Relaxed structures: Ta5Mo

In Ta5Mo at 16 GPa, every Ta atom was replaced by Zr or Nb. Each began in the structure of Ta5Mo, and the atoms and the lattice relaxed at 16 GPa within its symmetry.

Zr5Mo (Cmmm), at 16 GPa, relaxed in r2SCAN (VASP):
{"group": "Cmmm", "cell": {"a": 4.815, "b": 14.694, "c": 3.265}, "sites": [["Mo", "2c", 0, 0.5, 0.5], ["Zr", "2a", 0, 0, 0], ["Zr", "4i", 0, 0.3546, 0], ["Zr", "4j", 0, 0.1773, 0.5]]}

Zr5Mo (Cmmm), at 16 GPa, relaxed in PBEsol (ABINIT):
{"group": "Cmmm", "cell": {"a": 4.762, "b": 14.36, "c": 3.236}, "sites": [["Mo", "2c", 0, 0.5, 0.5], ["Zr", "2a", 0, 0, 0], ["Zr", "4i", 0, 0.3505, 0], ["Zr", "4j", 0, 0.1744, 0.5]]}

Nb5Mo (Cmmm), at 16 GPa, relaxed in r2SCAN (VASP):
{"group": "Cmmm", "cell": {"a": 4.515, "b": 13.577, "c": 3.185}, "sites": [["Mo", "2c", 0, 0.5, 0.5], ["Nb", "2a", 0, 0, 0], ["Nb", "4i", 0, 0.3373, 0], ["Nb", "4j", 0, 0.1672, 0.5]]}

Nb5Mo (Cmmm), at 16 GPa, relaxed in PBEsol (ABINIT):
{"group": "Cmmm", "cell": {"a": 4.487, "b": 13.45, "c": 3.163}, "sites": [["Mo", "2c", 0, 0.5, 0.5], ["Nb", "2a", 0, 0, 0], ["Nb", "4i", 0, 0.3367, 0], ["Nb", "4j", 0, 0.1667, 0.5]]}
